Relaxed structures: Au2SnBi

The crystal structure of Au2SnBi was changed from Cm to Pmmn, P-6m2 or R-3m. The composition was held, and the atoms and the lattice relaxed within each structure's symmetry.

Au2SnBi (Pmmn), relaxed in PBEsol (VASP):
{"group": "Pmmn", "origin": 2, "cell": {"a": 4.383, "b": 5.528, "c": 7.848}, "sites": [["Au", "4e", 0.25, 0.5004, 0.7676], ["Bi", "2b", 0.25, 0.75, 0.423], ["Sn", "2a", 0.25, 0.25, 0.0825]]}

Au2SnBi (P-6m2), relaxed in PBEsol (VASP):
{"group": "P-6m2", "cell": {"a": 4.464, "c": 5.55}, "sites": [["Au", "2i", "2/3", "1/3", 0.2452], ["Bi", "1d", "1/3", "2/3", 0.5], ["Sn", "1a", 0, 0, 0]]}

Au2SnBi (R-3m), unstable to distortion according to a learned potential, relaxed in PBEsol (VASP):
{"group": "R-3m", "cell": {"a": 4.09, "c": 19.542}, "sites": [["Au", "6c", 0, 0, 0.2562], ["Bi", "3b", 0, 0, 0.5], ["Sn", "3a", 0, 0, 0]]}
